Relaxed structures: MoTe2

In MoTe2, one Mo atom in 8 was replaced by Mn, Hf or Pb. All runs used one cell of 24 atoms, in which the atoms and the lattice relaxed.

Mn substituting for Mo in MoTe2 (P63/mmc), 1 in 8, spin-polarized, relaxed in r2SCAN+rVV10:
{"group": "P-6m2", "cell": {"a": 7.12, "c": 14.102}, "sites": [["Mn", "1a", 0, 0, 0], ["Mo", "1f", "2/3", "1/3", 0.5], ["Mo", "3j", 0.502, 0.0041, 0], ["Mo", "3k", 0.1667, 0.3335, 0.5], ["Te", "2g", 0, 0, 0.3734], ["Te", "2i", "2/3", "1/3", 0.1277], ["Te", "6n", 0.0001, 0.5001, 0.3731], ["Te", "6n", 0.1649, 0.3297, 0.1249]]}

Mn substituting for Mo in MoTe2 (P63/mmc), 1 in 8, spin-polarized, relaxed in rVV10:
{"group": "P-6m2", "cell": {"a": 7.216, "c": 14.12}, "sites": [["Mn", "1a", 0, 0, 0], ["Mo", "1f", "2/3", "1/3", 0.5], ["Mo", "3j", 0.5045, 0.009, 0], ["Mo", "3k", 0.1666, 0.3332, 0.5], ["Te", "2g", 0, 0, 0.3711], ["Te", "2i", "2/3", "1/3", 0.1319], ["Te", "6n", 0.0005, 0.5002, 0.3709], ["Te", "6n", 0.1619, 0.3238, 0.1241]]}

Hf substituting for Mo in MoTe2 (P63/mmc), 1 in 8, relaxed in r2SCAN+rVV10:
{"group": "P-6m2", "cell": {"a": 7.135, "c": 14.211}, "sites": [["Hf", "1a", 0, 0, 0], ["Mo", "1f", "2/3", "1/3", 0.5], ["Mo", "3j", 0.0305, 0.5153, 0], ["Mo", "3k", 0.1671, 0.3341, 0.5], ["Te", "2g", 0, 0, 0.3748], ["Te", "2i", "2/3", "1/3", 0.1159], ["Te", "6n", 0.17, 0.3399, 0.1339], ["Te", "6n", 0.5002, 0.0004, 0.3742]]}

Hf substituting for Mo in MoTe2 (P63/mmc), 1 in 8, relaxed in rVV10:
{"group": "P-6m2", "cell": {"a": 7.244, "c": 14.258}, "sites": [["Hf", "1a", 0, 0, 0], ["Mo", "1f", "2/3", "1/3", 0.5], ["Mo", "3j", 0.032, 0.516, 0], ["Mo", "3k", 0.1672, 0.3344, 0.5], ["Te", "2g", 0, 0, 0.3732], ["Te", "2i", "2/3", "1/3", 0.1171], ["Te", "6n", 0.1696, 0.3393, 0.1357], ["Te", "6n", 0.5003, 0.0005, 0.3724]]}

Pb substituting for Mo in MoTe2 (P63/mmc), 1 in 8, relaxed in r2SCAN+rVV10:
{"group": "P-6m2", "cell": {"a": 7.22, "c": 14.219}, "sites": [["Mo", "1f", "2/3", "1/3", 0.5], ["Mo", "3j", 0.0105, 0.5052, 0], ["Mo", "3k", 0.1668, 0.3336, 0.5], ["Pb", "1a", 0, 0, 0], ["Te", "2g", 0, 0, 0.3755], ["Te", "2i", "2/3", "1/3", 0.1197], ["Te", "6n", 0.1851, 0.3702, 0.1358], ["Te", "6n", 0.5004, 0.0008, 0.3755]]}

Pb substituting for Mo in MoTe2 (P63/mmc), 1 in 8, relaxed in rVV10:
{"group": "P-6m2", "cell": {"a": 7.344, "c": 14.259}, "sites": [["Mo", "1f", "2/3", "1/3", 0.5], ["Mo", "3j", 0.0126, 0.5063, 0], ["Mo", "3k", 0.1668, 0.3336, 0.5], ["Pb", "1a", 0, 0, 0], ["Te", "2g", 0, 0, 0.3738], ["Te", "2i", "2/3", "1/3", 0.1207], ["Te", "6n", 0.1849, 0.3698, 0.1382], ["Te", "6n", 0.5005, 0.0011, 0.3739]]}
